Relaxed structures: InGa3P3As

Biaxial strain was applied to InGa3P3As in the (001) plane. Positive strain is tensile. Indices refer to the conventional cell of the ordered crystal (Cm). The atoms and the rest of the lattice relaxed, so that the only stress is the imposed one.

InGa3P3As (Cm), relaxed in PBEsol (VASP):
{"group": "Cm", "cell": {"a": 13.101, "b": 3.956, "c": 6.876, "beta": 99.91}, "sites": [["As", "2a", 0.1977, 0, 0.0658], ["Ga", "2a", 0.001, 0.5, 0.5001], ["Ga", "2a", 0.2485, 0, 0.7371], ["Ga", "2a", 0.2547, 0.5, 0.2644], ["In", "2a", 0.4955, 0.5, 0.9996], ["P", "2a", 0.1848, 0.5, 0.5617], ["P", "2a", 0.4303, 0, 0.7909], ["P", "2a", 0.4374, 0.5, 0.3305]]}

InGa3P3As (Cm), -1% biaxial strain in the (001) plane, relaxed in PBEsol (VASP):
{"group": "Cm", "cell": {"a": 12.97, "b": 3.916, "c": 6.92, "beta": 99.43}, "sites": [["As", "2a", 0.1981, 0, 0.0654], ["Ga", "2a", 0.0008, 0.5, 0.5002], ["Ga", "2a", 0.2483, 0, 0.7375], ["Ga", "2a", 0.2543, 0.5, 0.2646], ["In", "2a", 0.4952, 0.5, 0.0001], ["P", "2a", 0.185, 0.5, 0.5616], ["P", "2a", 0.4307, 0, 0.7905], ["P", "2a", 0.4376, 0.5, 0.33]]}

InGa3P3As (Cm), -2% biaxial strain in the (001) plane, relaxed in PBEsol (VASP):
{"group": "Cm", "cell": {"a": 12.839, "b": 3.877, "c": 6.966, "beta": 98.97}, "sites": [["As", "2a", 0.1985, 0, 0.065], ["Ga", "2a", 0.0006, 0.5, 0.5003], ["Ga", "2a", 0.248, 0, 0.7379], ["Ga", "2a", 0.2539, 0.5, 0.2649], ["In", "2a", 0.4948, 0.5, 0.0007], ["P", "2a", 0.1852, 0.5, 0.5615], ["P", "2a", 0.431, 0, 0.7901], ["P", "2a", 0.4379, 0.5, 0.3296]]}

InGa3P3As (Cm), -3% biaxial strain in the (001) plane, relaxed in PBEsol (VASP):
{"group": "Cm", "cell": {"a": 12.708, "b": 3.837, "c": 7.013, "beta": 98.5}, "sites": [["As", "2a", 0.199, 0, 0.0647], ["Ga", "2a", 0.0004, 0.5, 0.5005], ["Ga", "2a", 0.2477, 0, 0.7383], ["Ga", "2a", 0.2535, 0.5, 0.2653], ["In", "2a", 0.4944, 0.5, 0.0012], ["P", "2a", 0.1854, 0.5, 0.5614], ["P", "2a", 0.4314, 0, 0.7896], ["P", "2a", 0.4381, 0.5, 0.3291]]}

InGa3P3As (Cm), -3% biaxial strain in the (001) plane, other dimensions held, relaxed in PBEsol (VASP):
{"group": "Cm", "cell": {"a": 12.708, "b": 3.837, "c": 6.87, "beta": 99.62}, "sites": [["As", "2a", 0.1988, 0, 0.0641], ["Ga", "2a", 0.0008, 0.5, 0.5007], ["Ga", "2a", 0.2479, 0, 0.7375], ["Ga", "2a", 0.2536, 0.5, 0.2651], ["In", "2a", 0.4948, 0.5, 0.0019], ["P", "2a", 0.1852, 0.5, 0.561], ["P", "2a", 0.4311, 0, 0.7897], ["P", "2a", 0.4378, 0.5, 0.3301]]}
